Relaxed structures: HfRhNiCu

Biaxial strain was applied to HfRhNiCu in the (001) plane. Positive strain is tensile. Indices refer to the conventional cell of the ordered crystal (Pmmm). On the tetragonal axes of the simpler crystal in which Ni and Cu aren't told apart, (001) is of the type {001}. The atoms and the rest of the lattice relaxed, so that the only stress is the imposed one.

HfRhNiCu (Pmmm), relaxed in GAM (VASP):
{"group": "Pmmm", "cell": {"a": 3.618, "b": 3.963, "c": 4.02}, "sites": [["Cu", "1g", 0, 0.5, 0.5], ["Hf", "1a", 0, 0, 0], ["Ni", "1d", 0.5, 0, 0.5], ["Rh", "1f", 0.5, 0.5, 0]]}

HfRhNiCu (Pmmm), relaxed in HSE06 (our DFT code):
{"group": "Pmmm", "cell": {"a": 3.585, "b": 3.891, "c": 3.98}, "sites": [["Cu", "1g", 0, 0.5, 0.5], ["Hf", "1a", 0, 0, 0], ["Ni", "1d", 0.5, 0, 0.5], ["Rh", "1f", 0.5, 0.5, 0]]}

HfRhNiCu (Pmmm), relaxed in WC (SIESTA):
{"group": "Pmmm", "cell": {"a": 3.584, "b": 3.872, "c": 3.924}, "sites": [["Cu", "1g", 0, 0.5, 0.5], ["Hf", "1a", 0, 0, 0], ["Ni", "1d", 0.5, 0, 0.5], ["Rh", "1f", 0.5, 0.5, 0]]}

HfRhNiCu (Pmmm), -1.6% biaxial strain in the (001) plane, relaxed in r2SCAN (our DFT code):
{"group": "Pmmm", "cell": {"a": 3.539, "b": 3.824, "c": 4.018}, "sites": [["Cu", "1g", 0, 0.5, 0.5], ["Hf", "1a", 0, 0, 0], ["Ni", "1d", 0.5, 0, 0.5], ["Rh", "1f", 0.5, 0.5, 0]]}

HfRhNiCu (Pmmm), -1.6% biaxial strain in the (001) plane, relaxed in PBEsol (our DFT code):
{"group": "Pmmm", "cell": {"a": 3.534, "b": 3.805, "c": 3.986}, "sites": [["Cu", "1g", 0, 0.5, 0.5], ["Hf", "1a", 0, 0, 0], ["Ni", "1d", 0.5, 0, 0.5], ["Rh", "1f", 0.5, 0.5, 0]]}

HfRhNiCu (Pmmm), -1.6% biaxial strain in the (001) plane, relaxed in LDA (VASP):
{"group": "Pmmm", "cell": {"a": 3.495, "b": 3.767, "c": 3.952}, "sites": [["Cu", "1g", 0, 0.5, 0.5], ["Hf", "1a", 0, 0, 0], ["Ni", "1d", 0.5, 0, 0.5], ["Rh", "1f", 0.5, 0.5, 0]]}

HfRhNiCu (Pmmm), -1.6% biaxial strain in the (001) plane, relaxed in GAM (VASP):
{"group": "Pmmm", "cell": {"a": 3.561, "b": 3.899, "c": 4.079}, "sites": [["Cu", "1g", 0, 0.5, 0.5], ["Hf", "1a", 0, 0, 0], ["Ni", "1d", 0.5, 0, 0.5], ["Rh", "1f", 0.5, 0.5, 0]]}

HfRhNiCu (Pmmm), -1.6% biaxial strain in the (001) plane, relaxed in r2SCAN+rVV10 (our DFT code):
{"group": "Pmmm", "cell": {"a": 3.529, "b": 3.809, "c": 4.0}, "sites": [["Cu", "1g", 0, 0.5, 0.5], ["Hf", "1a", 0, 0, 0], ["Ni", "1d", 0.5, 0, 0.5], ["Rh", "1f", 0.5, 0.5, 0]]}

HfRhNiCu (Pmmm), -1.6% biaxial strain in the (001) plane, relaxed in HSE06 (our DFT code):
{"group": "Pmmm", "cell": {"a": 3.528, "b": 3.829, "c": 4.055}, "sites": [["Cu", "1g", 0, 0.5, 0.5], ["Hf", "1a", 0, 0, 0], ["Ni", "1d", 0.5, 0, 0.5], ["Rh", "1f", 0.5, 0.5, 0]]}

HfRhNiCu (Pmmm), -1.6% biaxial strain in the (001) plane, relaxed in WC (SIESTA):
{"group": "Pmmm", "cell": {"a": 3.526, "b": 3.81, "c": 3.987}, "sites": [["Cu", "1g", 0, 0.5, 0.5], ["Hf", "1a", 0, 0, 0], ["Ni", "1d", 0.5, 0, 0.5], ["Rh", "1f", 0.5, 0.5, 0]]}

HfRhNiCu (Pmmm), -0.8% biaxial strain in the (001) plane, relaxed in r2SCAN (our DFT code):
{"group": "Pmmm", "cell": {"a": 3.568, "b": 3.855, "c": 3.984}, "sites": [["Cu", "1g", 0, 0.5, 0.5], ["Hf", "1a", 0, 0, 0], ["Ni", "1d", 0.5, 0, 0.5], ["Rh", "1f", 0.5, 0.5, 0]]}

HfRhNiCu (Pmmm), -0.8% biaxial strain in the (001) plane, relaxed in PBEsol (our DFT code):
{"group": "Pmmm", "cell": {"a": 3.563, "b": 3.836, "c": 3.953}, "sites": [["Cu", "1g", 0, 0.5, 0.5], ["Hf", "1a", 0, 0, 0], ["Ni", "1d", 0.5, 0, 0.5], ["Rh", "1f", 0.5, 0.5, 0]]}

HfRhNiCu (Pmmm), -0.8% biaxial strain in the (001) plane, relaxed in LDA (VASP):
{"group": "Pmmm", "cell": {"a": 3.523, "b": 3.798, "c": 3.918}, "sites": [["Cu", "1g", 0, 0.5, 0.5], ["Hf", "1a", 0, 0, 0], ["Ni", "1d", 0.5, 0, 0.5], ["Rh", "1f", 0.5, 0.5, 0]]}

HfRhNiCu (Pmmm), -0.8% biaxial strain in the (001) plane, relaxed in GAM (VASP):
{"group": "Pmmm", "cell": {"a": 3.589, "b": 3.931, "c": 4.05}, "sites": [["Cu", "1g", 0, 0.5, 0.5], ["Hf", "1a", 0, 0, 0], ["Ni", "1d", 0.5, 0, 0.5], ["Rh", "1f", 0.5, 0.5, 0]]}

HfRhNiCu (Pmmm), -0.8% biaxial strain in the (001) plane, relaxed in r2SCAN+rVV10 (our DFT code):
{"group": "Pmmm", "cell": {"a": 3.557, "b": 3.84, "c": 3.967}, "sites": [["Cu", "1g", 0, 0.5, 0.5], ["Hf", "1a", 0, 0, 0], ["Ni", "1d", 0.5, 0, 0.5], ["Rh", "1f", 0.5, 0.5, 0]]}

HfRhNiCu (Pmmm), -0.8% biaxial strain in the (001) plane, relaxed in HSE06 (our DFT code):
{"group": "Pmmm", "cell": {"a": 3.556, "b": 3.86, "c": 4.016}, "sites": [["Cu", "1g", 0, 0.5, 0.5], ["Hf", "1a", 0, 0, 0], ["Ni", "1d", 0.5, 0, 0.5], ["Rh", "1f", 0.5, 0.5, 0]]}

HfRhNiCu (Pmmm), -0.8% biaxial strain in the (001) plane, relaxed in WC (SIESTA):
{"group": "Pmmm", "cell": {"a": 3.555, "b": 3.841, "c": 3.954}, "sites": [["Cu", "1g", 0, 0.5, 0.5], ["Hf", "1a", 0, 0, 0], ["Ni", "1d", 0.5, 0, 0.5], ["Rh", "1f", 0.5, 0.5, 0]]}

HfRhNiCu (Pmmm), +0.8% biaxial strain in the (001) plane, relaxed in r2SCAN (our DFT code):
{"group": "Pmmm", "cell": {"a": 3.625, "b": 3.917, "c": 3.92}, "sites": [["Cu", "1g", 0, 0.5, 0.5], ["Hf", "1a", 0, 0, 0], ["Ni", "1d", 0.5, 0, 0.5], ["Rh", "1f", 0.5, 0.5, 0]]}

HfRhNiCu (Pmmm), +0.8% biaxial strain in the (001) plane, relaxed in PBEsol (our DFT code):
{"group": "Pmmm", "cell": {"a": 3.62, "b": 3.888, "c": 3.898}, "sites": [["Cu", "1g", 0, 0.5, 0.5], ["Hf", "1a", 0, 0, 0], ["Ni", "1f", 0.5, 0.5, 0], ["Rh", "1d", 0.5, 0, 0.5]]}

HfRhNiCu (Pmmm), +0.8% biaxial strain in the (001) plane, relaxed in LDA (VASP):
{"group": "Pmmm", "cell": {"a": 3.58, "b": 3.852, "c": 3.859}, "sites": [["Cu", "1g", 0, 0.5, 0.5], ["Hf", "1a", 0, 0, 0], ["Ni", "1f", 0.5, 0.5, 0], ["Rh", "1d", 0.5, 0, 0.5]]}

HfRhNiCu (Pmmm), +0.8% biaxial strain in the (001) plane, relaxed in GAM (VASP):
{"group": "Pmmm", "cell": {"a": 3.647, "b": 3.989, "c": 3.994}, "sites": [["Cu", "1g", 0, 0.5, 0.5], ["Hf", "1a", 0, 0, 0], ["Ni", "1f", 0.5, 0.5, 0], ["Rh", "1d", 0.5, 0, 0.5]]}

HfRhNiCu (Pmmm), +0.8% biaxial strain in the (001) plane, relaxed in r2SCAN+rVV10 (our DFT code):
{"group": "Pmmm", "cell": {"a": 3.615, "b": 3.902, "c": 3.902}, "sites": [["Cu", "1g", 0, 0.5, 0.5], ["Hf", "1a", 0, 0, 0], ["Ni", "1f", 0.5, 0.5, 0], ["Rh", "1d", 0.5, 0, 0.5]]}

HfRhNiCu (Pmmm), +0.8% biaxial strain in the (001) plane, relaxed in HSE06 (our DFT code):
{"group": "Pmmm", "cell": {"a": 3.614, "b": 3.922, "c": 3.947}, "sites": [["Cu", "1g", 0, 0.5, 0.5], ["Hf", "1a", 0, 0, 0], ["Ni", "1d", 0.5, 0, 0.5], ["Rh", "1f", 0.5, 0.5, 0]]}

HfRhNiCu (Pmmm), +0.8% biaxial strain in the (001) plane, relaxed in WC (SIESTA):
{"group": "Pmmm", "cell": {"a": 3.612, "b": 3.89, "c": 3.903}, "sites": [["Cu", "1g", 0, 0.5, 0.5], ["Hf", "1a", 0, 0, 0], ["Ni", "1f", 0.5, 0.5, 0], ["Rh", "1d", 0.5, 0, 0.5]]}

HfRhNiCu (Pmmm), +1.6% biaxial strain in the (001) plane, relaxed in r2SCAN (our DFT code):
{"group": "Pmmm", "cell": {"a": 3.654, "b": 3.885, "c": 3.948}, "sites": [["Cu", "1g", 0, 0.5, 0.5], ["Hf", "1a", 0, 0, 0], ["Ni", "1f", 0.5, 0.5, 0], ["Rh", "1d", 0.5, 0, 0.5]]}

HfRhNiCu (Pmmm), +1.6% biaxial strain in the (001) plane, relaxed in PBEsol (our DFT code):
{"group": "Pmmm", "cell": {"a": 3.649, "b": 3.852, "c": 3.929}, "sites": [["Cu", "1g", 0, 0.5, 0.5], ["Hf", "1a", 0, 0, 0], ["Ni", "1f", 0.5, 0.5, 0], ["Rh", "1d", 0.5, 0, 0.5]]}

HfRhNiCu (Pmmm), +1.6% biaxial strain in the (001) plane, relaxed in LDA (VASP):
{"group": "Pmmm", "cell": {"a": 3.609, "b": 3.816, "c": 3.89}, "sites": [["Cu", "1g", 0, 0.5, 0.5], ["Hf", "1a", 0, 0, 0], ["Ni", "1f", 0.5, 0.5, 0], ["Rh", "1d", 0.5, 0, 0.5]]}

HfRhNiCu (Pmmm), +1.6% biaxial strain in the (001) plane, relaxed in GAM (VASP):
{"group": "Pmmm", "cell": {"a": 3.676, "b": 3.952, "c": 4.026}, "sites": [["Cu", "1g", 0, 0.5, 0.5], ["Hf", "1a", 0, 0, 0], ["Ni", "1f", 0.5, 0.5, 0], ["Rh", "1d", 0.5, 0, 0.5]]}

HfRhNiCu (Pmmm), +1.6% biaxial strain in the (001) plane, relaxed in r2SCAN+rVV10 (our DFT code):
{"group": "Pmmm", "cell": {"a": 3.643, "b": 3.867, "c": 3.933}, "sites": [["Cu", "1g", 0, 0.5, 0.5], ["Hf", "1a", 0, 0, 0], ["Ni", "1f", 0.5, 0.5, 0], ["Rh", "1d", 0.5, 0, 0.5]]}

HfRhNiCu (Pmmm), +1.6% biaxial strain in the (001) plane, relaxed in HSE06 (our DFT code):
{"group": "Pmmm", "cell": {"a": 3.642, "b": 3.914, "c": 3.954}, "sites": [["Cu", "1g", 0, 0.5, 0.5], ["Hf", "1a", 0, 0, 0], ["Ni", "1f", 0.5, 0.5, 0], ["Rh", "1d", 0.5, 0, 0.5]]}

HfRhNiCu (Pmmm), +1.6% biaxial strain in the (001) plane, relaxed in WC (SIESTA):
{"group": "Pmmm", "cell": {"a": 3.641, "b": 3.855, "c": 3.933}, "sites": [["Cu", "1g", 0, 0.5, 0.5], ["Hf", "1a", 0, 0, 0], ["Ni", "1f", 0.5, 0.5, 0], ["Rh", "1d", 0.5, 0, 0.5]]}

HfRhNiCu (Pmmm), +1.6% biaxial strain in the (001) plane, other dimensions held, relaxed in r2SCAN (our DFT code):
{"group": "Pmmm", "cell": {"a": 3.654, "b": 3.948, "c": 3.952}, "sites": [["Cu", "1g", 0, 0.5, 0.5], ["Hf", "1a", 0, 0, 0], ["Ni", "1d", 0.5, 0, 0.5], ["Rh", "1f", 0.5, 0.5, 0]]}

HfRhNiCu (Pmmm), +1.6% biaxial strain in the (001) plane, other dimensions held, relaxed in PBEsol (our DFT code):
{"group": "Pmmm", "cell": {"a": 3.649, "b": 3.92, "c": 3.929}, "sites": [["Cu", "1g", 0, 0.5, 0.5], ["Hf", "1a", 0, 0, 0], ["Ni", "1f", 0.5, 0.5, 0], ["Rh", "1d", 0.5, 0, 0.5]]}

HfRhNiCu (Pmmm), +1.6% biaxial strain in the (001) plane, other dimensions held, relaxed in LDA (VASP):
{"group": "Pmmm", "cell": {"a": 3.609, "b": 3.884, "c": 3.89}, "sites": [["Cu", "1g", 0, 0.5, 0.5], ["Hf", "1a", 0, 0, 0], ["Ni", "1f", 0.5, 0.5, 0], ["Rh", "1d", 0.5, 0, 0.5]]}

HfRhNiCu (Pmmm), +1.6% biaxial strain in the (001) plane, other dimensions held, relaxed in GAM (VASP):
{"group": "Pmmm", "cell": {"a": 3.676, "b": 4.02, "c": 4.026}, "sites": [["Cu", "1g", 0, 0.5, 0.5], ["Hf", "1a", 0, 0, 0], ["Ni", "1f", 0.5, 0.5, 0], ["Rh", "1d", 0.5, 0, 0.5]]}

HfRhNiCu (Pmmm), +1.6% biaxial strain in the (001) plane, other dimensions held, relaxed in r2SCAN+rVV10 (our DFT code):
{"group": "Pmmm", "cell": {"a": 3.643, "b": 3.933, "c": 3.934}, "sites": [["Cu", "1g", 0, 0.5, 0.5], ["Hf", "1a", 0, 0, 0], ["Ni", "1d", 0.5, 0, 0.5], ["Rh", "1f", 0.5, 0.5, 0]]}

HfRhNiCu (Pmmm), +1.6% biaxial strain in the (001) plane, other dimensions held, relaxed in HSE06 (our DFT code):
{"group": "Pmmm", "cell": {"a": 3.642, "b": 3.954, "c": 3.98}, "sites": [["Cu", "1g", 0, 0.5, 0.5], ["Hf", "1a", 0, 0, 0], ["Ni", "1d", 0.5, 0, 0.5], ["Rh", "1f", 0.5, 0.5, 0]]}

HfRhNiCu (Pmmm), +1.6% biaxial strain in the (001) plane, other dimensions held, relaxed in WC (SIESTA):
{"group": "Pmmm", "cell": {"a": 3.641, "b": 3.923, "c": 3.933}, "sites": [["Cu", "1g", 0, 0.5, 0.5], ["Hf", "1a", 0, 0, 0], ["Ni", "1f", 0.5, 0.5, 0], ["Rh", "1d", 0.5, 0, 0.5]]}
